Relaxed structures: SnSi5

In SnSi5, one Sn atom in 5 was replaced by In, Sb or Bi. All runs used one cell of 30 atoms, in which the atoms and the lattice relaxed.

In substituting for Sn in SnSi5 (I-4m2), 1 in 5, relaxed in PBEsol (GPAW):
{"group": "I-4", "cell": {"a": 8.807, "c": 17.129}, "sites": [["In", "2c", 0, 0.5, 0.25], ["Si", "2b", 0, 0, 0.5], ["Si", "4e", 0, 0, 0.1555], ["Si", "4f", 0, 0.5, 0.5786], ["Si", "8g", 0.0983, 0.6973, 0.3457], ["Si", "8g", 0.0991, 0.7002, 0.0003], ["Si", "8g", 0.0997, 0.1996, 0.422], ["Si", "8g", 0.1004, 0.7004, 0.6557], ["Si", "8g", 0.1014, 0.1999, 0.0783], ["Sn", "8g", 0.1024, 0.1986, 0.7492]]}

Sb substituting for Sn in SnSi5 (I-4m2), 1 in 5, relaxed in PBEsol (GPAW) (doubtful):
{"group": "I-4", "cell": {"a": 8.853, "c": 16.909}, "sites": [["Sb", "2c", 0, 0.5, 0.25], ["Si", "2b", 0, 0, 0.5], ["Si", "4e", 0, 0, 0.1555], ["Si", "4f", 0, 0.5, 0.5781], ["Si", "8g", 0.0977, 0.7006, 0.655], ["Si", "8g", 0.0978, 0.1995, 0.078], ["Si", "8g", 0.1009, 0.6999, 0.9994], ["Si", "8g", 0.1011, 0.2002, 0.4219], ["Si", "8g", 0.1016, 0.7025, 0.3454], ["Sn", "8g", 0.1006, 0.2012, 0.7512]]}

Bi substituting for Sn in SnSi5 (I-4m2), 1 in 5, relaxed in PBEsol (GPAW):
{"group": "I-4", "cell": {"a": 8.857, "c": 17.021}, "sites": [["Bi", "2c", 0, 0.5, 0.25], ["Si", "2b", 0, 0, 0.5], ["Si", "4e", 0, 0, 0.1552], ["Si", "4f", 0, 0.5, 0.5785], ["Si", "8g", 0.099, 0.7, 0.6553], ["Si", "8g", 0.0992, 0.1986, 0.0777], ["Si", "8g", 0.0998, 0.6996, 0.9998], ["Si", "8g", 0.102, 0.1993, 0.4222], ["Si", "8g", 0.1041, 0.7085, 0.348], ["Sn", "8g", 0.0988, 0.2009, 0.7511]]}
